Crystal record: Ba2SeI2 (Ibam)

Ba2SeI2 was built from Ba2OI2 (Ibam) by replacing O by Se.

How was it computed?
We optimised the atoms and lattice with plane-wave PBE in GPAW, keeping the symmetry. We then ran the hybrid HSE06@PBE (GPAW) on the result.

Computing times, on virtual CPUs of a shared server
Method | k-points | One run
PBE (GPAW) | 5×5×5 | 8.5 min on 8 CPUs
HSE06@PBE (GPAW) | 3×3×3 | 5.8 min on 8 CPUs
One run is the wall time to compute the 10-atom cell from scratch, at fixed geometry with those k-points, plus any analysis of its bands, orbitals and charges, which differs between methods.

The cell's proportions changed by 25% as it relaxed. A machine-learned potential finds that this structure, once disturbed, distorts and gains at least 28 meV per atom. Spin-orbit coupling is left out of the properties listed below, though the crystal holds I. The formation energy's elemental references include the I2 molecule.

Where are the atoms?
The crystal is orthorhombic (Ibam). Its primitive cell in JSON:
{"lattice_angstrom": [[-4.4437, 6.6665, 4.1188], [4.4437, -6.6665, 4.1188], [4.4437, 6.6665, -4.1188]], "species": ["Se", "Se", "I", "I", "I", "I", "Ba", "Ba", "Ba", "Ba"], "fractional": [[0.25, 0.75, 0.5], [0.75, 0.25, 0.5], [0.6466, 0.6152, 0.2619], [0.1466, 0.8848, 0.0314], [0.8534, 0.1152, 0.9686], [0.3534, 0.3848, 0.7381], [0.5984, 0.217, 0.8154], [0.4016, 0.783, 0.1846], [0.9016, 0.717, 0.6186], [0.0984, 0.283, 0.3814]]}

What is known of its stability?
At 0 K, local-orbital PBE in the program CP2K finds it unstable, with imaginary vibration at the zone centre (down to 30i cm⁻¹).

What does the calculation predict?
Method | Band gap (eV) | Formation energy (eV/atom) | Volume per atom (Å³)
PBE | 2.60 | −1.905 | 48.81
HSE06@PBE | 3.47 | n/a | n/a

In PBE the gap is nearly direct; the valence edge is mainly Se p; the conduction edge is mainly Ba d.